Computed properties of AlGa5NP2As3 (Cm)

AlGa5NP2As3 was derived from Ga6NP2As3 (Cm; itself made from GaP by substitution) by replacing 16.7% of the Ga by Al in an ordered pattern.

We optimised the atoms and lattice with plane-wave r2SCAN in our DFT code, keeping the symmetry. For comparison we relaxed it with LDA (our DFT code) and the machine-learned potential PET-MAD-S 1.6.

Computing times, on virtual CPUs of a shared Intel Xeon (Granite Rapids) server
Method | k-points | One run
r2SCAN (our DFT code) | 7×7×3 | 3.1 min on 2 CPUs
r2SCAN (VASP) | 7×7×3 | not given
LDA (our DFT code) | 7×7×3 | 4 min on 1 CPU
PET-MAD-S 1.6 | n/a | under 1 s on 1 CPU
One run is the wall time to compute the 12-atom cell from scratch, at fixed geometry with those k-points, plus any analysis of its bands, orbitals and charges, which differs between methods.

The formation energy's elemental references include orthorhombic P.

data_AlGa5NP2As3
_symmetry_space_group_name_H-M 'Cm'
_symmetry_Int_Tables_number 8
_cell_length_a 14.203
_cell_length_b 3.79
_cell_length_c 9.054
_cell_angle_alpha 90
_cell_angle_beta 105.91
_cell_angle_gamma 90
loop_
_atom_site_label
_atom_site_fract_x
_atom_site_fract_y
_atom_site_fract_z
N1 0.765 0 0.9025
P1 0.4796 0 0.8488
P2 0.8185 0 0.5245
Al1 0.2772 0 0.0064
Ga1 0.8748 0 0.794
Ga2 0.6279 0 0.7516
Ga3 0.226 0 0.4395
Ga4 0.9406 0 0.3985
Ga5 0.5549 0 0.1097
As1 0.16 0 0.1626
As2 0.103 0 0.5809
As3 0.4246 0 0.229

Method | Band gap (eV) | Formation energy (eV/atom) | Volume per atom (Å³) | Bulk modulus (GPa)
r2SCAN | 0.19 | −0.437 | 19.53 | n/a
LDA | 0.00 | −0.361 | 18.89 | n/a
PET-MAD-S 1.6 | n/a | −0.427 | 19.59 | 81

The r2SCAN gap is so narrow that the bands may be crossed or inverted. The tight-binding model GFN1-xTB disagrees on the volume per atom, giving 21.05 Å³.

At 0 K, PET-MAD-S 1.6 finds no imaginary vibration in a supercell of 24 atoms. Its r2SCAN energy of mixing from Ga6NP2As3 and Al6NP2As3 in the Cm structure is −26 meV/atom.